Relaxed structures: AuGa2

The outermost plane of Ga on both faces of a (111) film of AuGa2 was replaced by Zn, In or Sb. The film has 9 atoms in its cell. They relaxed, at the in-plane lattice that an earlier step gave it.

A (111) film of AuGa2, about 10 Å thick, relaxed in PBEsol (VASP) (doubtful):
9
Lattice="4.3135 0 0 -2.1568 3.7356 0 0 0 21.7794" pbc="T T F"
Ga 0 0 6.615
Au 2.157 1.245 7.356
Ga 0 2.49 8.224
Ga 2.157 1.245 10
Au 0 2.49 10.89
Ga 0 0 11.78
Ga 0 2.49 13.556
Au 0 0 14.424
Ga 2.157 1.245 15.165

A (111) film of AuGa2, about 10 Å thick, with Zn for the outermost Ga, relaxed in PBEsol (VASP):
9
Lattice="4.3135 0 0 -2.1568 3.7356 0 0 0 21.7546" pbc="T T F"
Zn 0 0 6.962
Au 2.157 1.245 7.465
Ga 0 2.49 8.156
Ga 2.157 1.245 10.081
Au 0 2.49 10.877
Ga 0 0 11.674
Ga 0 2.49 13.598
Au 0 0 14.29
Zn 2.157 1.245 14.793

A (111) film of AuGa2, about 10 Å thick, with In for the outermost Ga, relaxed in PBEsol (VASP):
9
Lattice="4.3135 0 0 -2.1568 3.7356 0 0 0 21.7546" pbc="T T F"
In 0 0 6.136
Au 2.157 1.245 7.347
Ga 0 2.49 8.23
Ga 2.157 1.245 9.967
Au 0 2.49 10.877
Ga 0 0 11.787
Ga 0 2.49 13.524
Au 0 0 14.407
In 2.157 1.245 15.618

A (111) film of AuGa2, about 10 Å thick, with Sb for the outermost Ga, relaxed in PBEsol (VASP):
9
Lattice="4.3135 0 0 -2.1568 3.7356 0 0 0 21.7546" pbc="T T F"
Sb 0 0 6.284
Au 2.157 1.245 7.455
Ga 0 2.49 8.249
Ga 2.157 1.245 10.094
Au 0 2.49 10.877
Ga 0 0 11.66
Ga 0 2.49 13.506
Au 0 0 14.299
Sb 2.157 1.245 15.47
